Relaxed structures: Hf3TaS2Te5Se

Biaxial strain was applied to Hf3TaS2Te5Se in the (010) plane. Positive strain is tensile. Indices refer to the conventional cell of the ordered crystal (Pm). The atoms and the rest of the lattice relaxed, so that the only stress is the imposed one.

Hf3TaS2Te5Se (Pm), -3% biaxial strain in the (010) plane, relaxed in r2SCAN+D3(BJ):
{"group": "Pm", "cell": {"a": 8.852, "b": 3.801, "c": 9.261, "beta": 91.01}, "sites": [["Hf", "1a", 0.2483, 0, 0.7597], ["Hf", "1a", 0.752, 0, 0.2474], ["Hf", "1b", 0.5003, 0.5, 0.0034], ["S", "1a", 0.3052, 0, 0.0239], ["S", "1a", 0.692, 0, 0.9813], ["Se", "1a", 0.796, 0, 0.5326], ["Ta", "1b", 0.9917, 0.5, 0.4985], ["Te", "1a", 0.2173, 0, 0.4519], ["Te", "1b", 0.0119, 0.5, 0.8003], ["Te", "1b", 0.4813, 0.5, 0.6991], ["Te", "1b", 0.5212, 0.5, 0.3074], ["Te", "1b", 0.9829, 0.5, 0.1945]]}

Hf3TaS2Te5Se (Pm), -3% biaxial strain in the (010) plane, relaxed in rVV10:
{"group": "Pm", "cell": {"a": 8.912, "b": 3.846, "c": 9.324, "beta": 90.38}, "sites": [["Hf", "1a", 0.2469, 0, 0.7612], ["Hf", "1a", 0.7539, 0, 0.2461], ["Hf", "1b", 0.5015, 0.5, 0.0028], ["S", "1a", 0.3049, 0, 0.0256], ["S", "1a", 0.6943, 0, 0.979], ["Se", "1a", 0.7919, 0, 0.5346], ["Ta", "1b", 0.9898, 0.5, 0.4989], ["Te", "1a", 0.2182, 0, 0.4512], ["Te", "1b", 0.0082, 0.5, 0.803], ["Te", "1b", 0.4825, 0.5, 0.697], ["Te", "1b", 0.5208, 0.5, 0.3082], ["Te", "1b", 0.9871, 0.5, 0.1922]]}

Hf3TaS2Te5Se (Pm), -3% biaxial strain in the (010) plane, relaxed in HSE06+D3(BJ):
{"group": "Pm", "cell": {"a": 8.581, "b": 3.727, "c": 8.94, "beta": 90.64}, "sites": [["Hf", "1a", 0.2447, 0, 0.2475], ["Hf", "1a", 0.7545, 0, 0.7589], ["Hf", "1b", 0.4989, 0.5, 0.0019], ["S", "1a", 0.2998, 0, 0.9725], ["S", "1a", 0.7008, 0, 0.0317], ["Se", "1a", 0.213, 0, 0.5415], ["Ta", "1b", 0.0095, 0.5, 0.5006], ["Te", "1a", 0.7777, 0, 0.4442], ["Te", "1b", 0.0072, 0.5, 0.1882], ["Te", "1b", 0.4825, 0.5, 0.3128], ["Te", "1b", 0.5139, 0.5, 0.6913], ["Te", "1b", 0.9976, 0.5, 0.8088]]}

Hf3TaS2Te5Se (Pm), -1.5% biaxial strain in the (010) plane, relaxed in r2SCAN+D3(BJ):
{"group": "Pm", "cell": {"a": 8.989, "b": 3.782, "c": 9.404, "beta": 91.01}, "sites": [["Hf", "1a", 0.2491, 0, 0.7598], ["Hf", "1a", 0.751, 0, 0.2476], ["Hf", "1b", 0.5001, 0.5, 0.0038], ["S", "1a", 0.3066, 0, 0.0208], ["S", "1a", 0.6903, 0, 0.9848], ["Se", "1a", 0.7978, 0, 0.5294], ["Ta", "1b", 0.992, 0.5, 0.4976], ["Te", "1a", 0.2162, 0, 0.4549], ["Te", "1b", 0.014, 0.5, 0.7965], ["Te", "1b", 0.4804, 0.5, 0.702], ["Te", "1b", 0.5217, 0.5, 0.3052], ["Te", "1b", 0.9809, 0.5, 0.1975]]}

Hf3TaS2Te5Se (Pm), -1.5% biaxial strain in the (010) plane, relaxed in rVV10:
{"group": "Pm", "cell": {"a": 9.05, "b": 3.816, "c": 9.468, "beta": 90.38}, "sites": [["Hf", "1a", 0.2478, 0, 0.7617], ["Hf", "1a", 0.7529, 0, 0.2462], ["Hf", "1b", 0.5016, 0.5, 0.0034], ["S", "1a", 0.3061, 0, 0.0227], ["S", "1a", 0.693, 0, 0.9824], ["Se", "1a", 0.7932, 0, 0.5314], ["Ta", "1b", 0.9897, 0.5, 0.4974], ["Te", "1a", 0.2173, 0, 0.4544], ["Te", "1b", 0.0099, 0.5, 0.7992], ["Te", "1b", 0.4818, 0.5, 0.6998], ["Te", "1b", 0.521, 0.5, 0.3064], ["Te", "1b", 0.9858, 0.5, 0.1947]]}

Hf3TaS2Te5Se (Pm), -1.5% biaxial strain in the (010) plane, relaxed in HSE06+D3(BJ):
{"group": "Pm", "cell": {"a": 8.714, "b": 3.702, "c": 9.078, "beta": 90.64}, "sites": [["Hf", "1a", 0.2457, 0, 0.2479], ["Hf", "1a", 0.7536, 0, 0.7588], ["Hf", "1b", 0.4991, 0.5, 0.0023], ["S", "1a", 0.3013, 0, 0.9762], ["S", "1a", 0.6996, 0, 0.0284], ["Se", "1a", 0.2113, 0, 0.5384], ["Ta", "1b", 0.0092, 0.5, 0.4997], ["Te", "1a", 0.7787, 0, 0.4471], ["Te", "1b", 0.0088, 0.5, 0.191], ["Te", "1b", 0.4824, 0.5, 0.311], ["Te", "1b", 0.5143, 0.5, 0.6937], ["Te", "1b", 0.9958, 0.5, 0.8055]]}

Hf3TaS2Te5Se (Pm), +1.5% biaxial strain in the (010) plane, relaxed in r2SCAN+D3(BJ):
{"group": "Pm", "cell": {"a": 9.263, "b": 3.745, "c": 9.691, "beta": 91.01}, "sites": [["Hf", "1a", 0.2511, 0, 0.7606], ["Hf", "1a", 0.749, 0, 0.2483], ["Hf", "1b", 0.5004, 0.5, 0.0048], ["S", "1a", 0.3098, 0, 0.0151], ["S", "1a", 0.6872, 0, 0.9916], ["Se", "1a", 0.8009, 0, 0.5238], ["Ta", "1b", 0.9915, 0.5, 0.4949], ["Te", "1a", 0.2132, 0, 0.4606], ["Te", "1b", 0.0187, 0.5, 0.7885], ["Te", "1b", 0.4784, 0.5, 0.7077], ["Te", "1b", 0.5229, 0.5, 0.3011], ["Te", "1b", 0.9769, 0.5, 0.2029]]}

Hf3TaS2Te5Se (Pm), +1.5% biaxial strain in the (010) plane, relaxed in rVV10:
{"group": "Pm", "cell": {"a": 9.326, "b": 3.769, "c": 9.757, "beta": 90.38}, "sites": [["Hf", "1a", 0.2505, 0, 0.7635], ["Hf", "1a", 0.7504, 0, 0.2466], ["Hf", "1b", 0.5021, 0.5, 0.0051], ["S", "1a", 0.3092, 0, 0.0176], ["S", "1a", 0.6902, 0, 0.9891], ["Se", "1a", 0.7959, 0, 0.5254], ["Ta", "1b", 0.9888, 0.5, 0.4932], ["Te", "1a", 0.2145, 0, 0.4606], ["Te", "1b", 0.0147, 0.5, 0.7907], ["Te", "1b", 0.4805, 0.5, 0.7056], ["Te", "1b", 0.5214, 0.5, 0.303], ["Te", "1b", 0.9817, 0.5, 0.1995]]}

Hf3TaS2Te5Se (Pm), +1.5% biaxial strain in the (010) plane, relaxed in HSE06+D3(BJ):
{"group": "Pm", "cell": {"a": 8.979, "b": 3.66, "c": 9.355, "beta": 90.64}, "sites": [["Hf", "1a", 0.2469, 0, 0.249], ["Hf", "1a", 0.7525, 0, 0.7591], ["Hf", "1b", 0.4991, 0.5, 0.004], ["S", "1a", 0.3047, 0, 0.9835], ["S", "1a", 0.6969, 0, 0.0223], ["Se", "1a", 0.2076, 0, 0.5326], ["Ta", "1b", 0.0094, 0.5, 0.4964], ["Te", "1a", 0.7809, 0, 0.4528], ["Te", "1b", 0.0119, 0.5, 0.1957], ["Te", "1b", 0.4813, 0.5, 0.3078], ["Te", "1b", 0.5166, 0.5, 0.6991], ["Te", "1b", 0.9922, 0.5, 0.7976]]}

Hf3TaS2Te5Se (Pm), +3% biaxial strain in the (010) plane, relaxed in r2SCAN+D3(BJ):
{"group": "Pm", "cell": {"a": 9.4, "b": 3.728, "c": 9.834, "beta": 91.01}, "sites": [["Hf", "1a", 0.2524, 0, 0.7615], ["Hf", "1a", 0.748, 0, 0.2487], ["Hf", "1b", 0.5008, 0.5, 0.0056], ["S", "1a", 0.3118, 0, 0.0127], ["S", "1a", 0.6858, 0, 0.9948], ["Se", "1a", 0.8022, 0, 0.5211], ["Ta", "1b", 0.9907, 0.5, 0.4929], ["Te", "1a", 0.2112, 0, 0.4635], ["Te", "1b", 0.0214, 0.5, 0.7843], ["Te", "1b", 0.4774, 0.5, 0.7105], ["Te", "1b", 0.5235, 0.5, 0.2992], ["Te", "1b", 0.9748, 0.5, 0.2053]]}

Hf3TaS2Te5Se (Pm), +3% biaxial strain in the (010) plane, relaxed in rVV10:
{"group": "Pm", "cell": {"a": 9.464, "b": 3.751, "c": 9.901, "beta": 90.38}, "sites": [["Hf", "1a", 0.2524, 0, 0.7654], ["Hf", "1a", 0.7489, 0, 0.247], ["Hf", "1b", 0.503, 0.5, 0.0066], ["S", "1a", 0.3114, 0, 0.0157], ["S", "1a", 0.6888, 0, 0.9924], ["Se", "1a", 0.7971, 0, 0.5225], ["Ta", "1b", 0.9874, 0.5, 0.4895], ["Te", "1a", 0.2123, 0, 0.4638], ["Te", "1b", 0.0179, 0.5, 0.7857], ["Te", "1b", 0.4798, 0.5, 0.7086], ["Te", "1b", 0.5217, 0.5, 0.3016], ["Te", "1b", 0.9793, 0.5, 0.2011]]}

Hf3TaS2Te5Se (Pm), +3% biaxial strain in the (010) plane, relaxed in HSE06+D3(BJ):
{"group": "Pm", "cell": {"a": 9.112, "b": 3.646, "c": 9.493, "beta": 90.64}, "sites": [["Hf", "1a", 0.2478, 0, 0.2495], ["Hf", "1a", 0.7513, 0, 0.7603], ["Hf", "1b", 0.4983, 0.5, 0.0049], ["S", "1a", 0.306, 0, 0.9868], ["S", "1a", 0.6948, 0, 0.0199], ["Se", "1a", 0.2062, 0, 0.5299], ["Ta", "1b", 0.0106, 0.5, 0.4935], ["Te", "1a", 0.7831, 0, 0.4562], ["Te", "1b", 0.0138, 0.5, 0.1977], ["Te", "1b", 0.4806, 0.5, 0.3062], ["Te", "1b", 0.5177, 0.5, 0.7021], ["Te", "1b", 0.9897, 0.5, 0.793]]}

Hf3TaS2Te5Se (Pm), +3% biaxial strain in the (010) plane, other dimensions held, relaxed in r2SCAN+D3(BJ):
{"group": "Pm", "cell": {"a": 9.4, "b": 3.763, "c": 9.834, "beta": 91.01}, "sites": [["Hf", "1a", 0.2526, 0, 0.7615], ["Hf", "1a", 0.7477, 0, 0.2489], ["Hf", "1b", 0.5008, 0.5, 0.0056], ["S", "1a", 0.3126, 0, 0.0124], ["S", "1a", 0.6846, 0, 0.9952], ["Se", "1a", 0.8036, 0, 0.5209], ["Ta", "1b", 0.9911, 0.5, 0.493], ["Te", "1a", 0.2105, 0, 0.4633], ["Te", "1b", 0.0227, 0.5, 0.7841], ["Te", "1b", 0.4766, 0.5, 0.7108], ["Te", "1b", 0.5241, 0.5, 0.299], ["Te", "1b", 0.9733, 0.5, 0.2054]]}

Hf3TaS2Te5Se (Pm), +3% biaxial strain in the (010) plane, other dimensions held, relaxed in rVV10:
{"group": "Pm", "cell": {"a": 9.464, "b": 3.79, "c": 9.901, "beta": 90.38}, "sites": [["Hf", "1a", 0.2525, 0, 0.7652], ["Hf", "1a", 0.7486, 0, 0.2472], ["Hf", "1b", 0.5029, 0.5, 0.0065], ["S", "1a", 0.3123, 0, 0.0153], ["S", "1a", 0.6876, 0, 0.9928], ["Se", "1a", 0.7985, 0, 0.5224], ["Ta", "1b", 0.9876, 0.5, 0.4897], ["Te", "1a", 0.2115, 0, 0.4637], ["Te", "1b", 0.0193, 0.5, 0.7856], ["Te", "1b", 0.4789, 0.5, 0.7089], ["Te", "1b", 0.5223, 0.5, 0.3015], ["Te", "1b", 0.9779, 0.5, 0.2013]]}

Hf3TaS2Te5Se (Pm), +3% biaxial strain in the (010) plane, other dimensions held, relaxed in HSE06+D3(BJ):
{"group": "Pm", "cell": {"a": 9.112, "b": 3.678, "c": 9.493, "beta": 90.64}, "sites": [["Hf", "1a", 0.2481, 0, 0.2492], ["Hf", "1a", 0.7512, 0, 0.7605], ["Hf", "1b", 0.4983, 0.5, 0.0051], ["S", "1a", 0.3069, 0, 0.9869], ["S", "1a", 0.694, 0, 0.0198], ["Se", "1a", 0.205, 0, 0.5296], ["Ta", "1b", 0.0105, 0.5, 0.4937], ["Te", "1a", 0.7838, 0, 0.4561], ["Te", "1b", 0.015, 0.5, 0.1978], ["Te", "1b", 0.4801, 0.5, 0.306], ["Te", "1b", 0.5185, 0.5, 0.7024], ["Te", "1b", 0.9886, 0.5, 0.793]]}
